WRh2Ni (I4/mmm)

WRh2Ni was built from WCo2Ni (I4/mmm) by replacing Co by Ru, then replacing Ru by Rh.

Method
Structure relaxed by r2SCAN in our DFT code. Relaxed separately: the hybrid HSE06 (our DFT code), PBEsol (our DFT code) and the machine-learned potential PET-OMat-S.

Computing times, on virtual CPUs of a shared AMD EPYC server
Method | k-points | One run
r2SCAN (our DFT code) | 14×14×14 | 49 s on 1 CPU
PBEsol (our DFT code) | 14×14×14 | 38 s on 1 CPU
r2SCAN (our DFT code, second run) | 14×14×14 | 35 s on 1 CPU
OFR2 (VASP) | 14×14×14 | not given
HSE06 (our DFT code) | 11×11×11 | 26 s on 8 CPUs
RPA@PBEsol (VASP) | n/a | not given
PET-OMat-S | n/a | under 1 s on 1 CPU
One run is the wall time to compute the 4-atom cell from scratch, at fixed geometry with those k-points, plus any analysis of its bands, orbitals and charges, which differs between methods. The RPA's time for a cell covers about twenty starts of its program, on the primitive cell and several k-meshes, which count as one run.

The properties listed below are for a state with no moment on Ni. The Fermi velocity is from interpolated bands, which at times puts it 10 to 20% too low. HSE06 tends to make a metal's bands too wide and its moments too large, so a GGA is often nearer to measurement. The density of states is a broadened average over interpolated bands, and can be 20% or more from the value at the Fermi level itself.

Structure
Tetragonal, I4/mmm (No. 139), with a = 3.816 Å, c = 7.347 Å
Rh 4d (0, 1/2, 1/4)
Ni 2b (0, 0, 1/2)
W 2a (0, 0, 0)

Properties
Property | r2SCAN | HSE06 | PBEsol | PET-OMat-S
Formation energy (eV/atom) | −0.183 | −0.212 | −0.209 | −0.211
Volume per atom (Å³) | 13.38 | 13.21 | 13.22 | 13.67
Bulk modulus (GPa) | n/a | n/a | 302 | 270
Density of states at E_F (states/eV per atom) | 0.88 | 0.54 | 0.93 | n/a
Shear modulus (GPa) | n/a | n/a | 138 | 125
Debye temperature from elasticity (K) | n/a | n/a | 440 | 421
Highest phonon at Γ (cm⁻¹) | 235 | 242 | 235 | 228
Mean Fermi velocity (10⁵ m/s) | 3.3 | 5.0 | 3.2 | n/a

It has no band gap in r2SCAN, and the states at the Fermi level are mainly Rh d and Ni d. It has none in HSE06 either.

Stability
At 0 K, r2SCAN finds no imaginary vibration at the zone centre. The RPA's numerical error is about 5 meV per atom in a crystal with a clear gap and 15 in one without (40 in a magnetic metal), or at times three times that, so it doesn't resolve smaller differences. Its formation energies count from magnetic elements whose own energies can be 0.1 to 0.2 eV per atom off. In RPA@PBEsol (VASP), at the r2SCAN geometry and so with some strain energy, this crystal's formation energy from the elements is −0.168 eV/atom.